Relaxed structures: Cs2MnF6

In Cs2MnF6, a fraction x of the F atoms was replaced by H. Every composition used one cell of 9 atoms with 6 of these sites, and the atoms and the lattice relaxed.

Cs2MnF6 (Fm-3m), spin-polarized, relaxed in PBE (CP2K):
{"group": "Fm-3m", "cell": {"a": 9.215}, "sites": [["Cs", "8c", 0.25, 0.25, 0.25], ["F", "24e", 0, 0, 0.1999], ["Mn", "4a", 0, 0, 0]]}

Cs2MnHF5 (I4mm), spin-polarized, relaxed in PBE (CP2K):
{"group": "I4mm", "cell": {"a": 6.539, "c": 9.021}, "sites": [["Cs", "4b", 0, 0.5, 0.2512], ["F", "2a", 0, 0, 0.7879], ["F", "8c", 0.1996, 0.1996, 0.0077], ["H", "2a", 0, 0, 0.1774], ["Mn", "2a", 0, 0, 0.0015]]}

Cs2MnH3F3 (Fmm2), spin-polarized, relaxed in PBE (CP2K):
{"group": "Fmm2", "cell": {"a": 8.782, "b": 9.461, "c": 9.158}, "sites": [["Cs", "8b", 0.25, 0.25, 0.2554], ["F", "4a", 0, 0, 0.2146], ["F", "8c", 0, 0.1971, 0.0051], ["H", "4a", 0, 0, 0.8312], ["H", "8d", 0.1833, 0, 0.9643], ["Mn", "4a", 0, 0, 0.0046]]}

Cs2MnH5F (I4mm), spin-polarized, relaxed in PBE (CP2K):
{"group": "I4mm", "cell": {"a": 6.365, "c": 9.318}, "sites": [["Cs", "4b", 0, 0.5, 0.2503], ["F", "2a", 0, 0, 0.7849], ["H", "2a", 0, 0, 0.162], ["H", "8c", 0.1825, 0.1825, 0.0155], ["Mn", "2a", 0, 0, 0.9906]]}

Cs2MnH6 (Fm-3m), spin-polarized, relaxed in PBE (CP2K):
{"group": "Fm-3m", "cell": {"a": 9.137}, "sites": [["Cs", "8c", 0.25, 0.25, 0.25], ["H", "24e", 0, 0, 0.1822], ["Mn", "4a", 0, 0, 0]]}
